Computed properties of BaSrTiSe4 (P21/m)

The starting structure is a calculated one from the Alexandria database (agm005049013).

How was it computed?
The geometry is from HSE06 (our DFT code, 420 eV cutoff) under symmetry constraints. Single-point runs followed with G0W0@r2SCAN (VASP). Values from r2SCAN (our DFT code) follow a separate relaxation.

Computing times, on virtual CPUs of a shared AMD EPYC server
Method | k-points | One run
HSE06 (our DFT code) | 2×2×2 | 77 s on 2 CPUs
r2SCAN (our DFT code) | 4×4×3 | 81 s on 2 CPUs
GLLB-SC (GPAW) | 4×4×3 | not given
TASK (GPAW) | 4×4×3 | not given
PBE0+SOC (our DFT code) | 2×2×2 | 3.2 min on 12 CPUs
G0W0@r2SCAN (VASP) | 2×2×2 | not given
evGW0@r2SCAN (VASP) | 2×2×1 | not given
One run is the wall time to compute the 14-atom cell from scratch, at fixed geometry with those k-points, plus any analysis of its bands, orbitals and charges, which differs between methods. Semilocal runs correct the energies, forces and stresses of HSE06 (our DFT code) and PBE0+SOC (our DFT code) for a coarse k-mesh, and a single run's time leaves them out.

The G0W0@r2SCAN gap is rough, as its basis and k-mesh aren't fully converged. The HSE06 k-mesh is coarse, which can put its gap about 0.05 eV off.

What does the calculation predict?
Property | HSE06 | G0W0@r2SCAN | r2SCAN
Band gap (eV) | 2.65 | 3.25 | 2.08
Formation energy (eV/atom) | −1.857 | n/a | −1.935
Volume per atom (Å³) | 30.64 | n/a | 30.67
Harmonic-mean electron mass (m_e) | n/a | n/a | 1.392

The self-consistent evGW0@r2SCAN in the program VASP gives a band gap of 3.44 eV. TASK in the program GPAW disagrees on the harmonic-mean electron mass, giving 1.863 m_e. PBEsol in our DFT code disagrees on the harmonic-mean electron mass, giving 1.035 m_e.

What is known of its stability?
At 0 K, HSE06 finds a vibration that is very soft or unstable.

Where are the atoms?
The crystal is monoclinic, P21/m (No. 11), with a = 7.126 Å, b = 7.067 Å, c = 8.963 Å, β = 108.1°. Its sites are Ti 2e (0.275, 1/4, 0.192); Se 2e (0.094, 1/4, 0.924), 2e (0.079, 1/4, 0.363), 4f (0.498, 0.006, 0.750); Sr 2e (0.722, 1/4, 0.050); Ba 2e (0.231, 3/4, 0.431). Ba has 8 Se at 3.29 to 3.69 Å; Sr has 6 Se at 3.15 to 3.27 Å; Ti has 4 Se at 2.34 to 2.38 Å.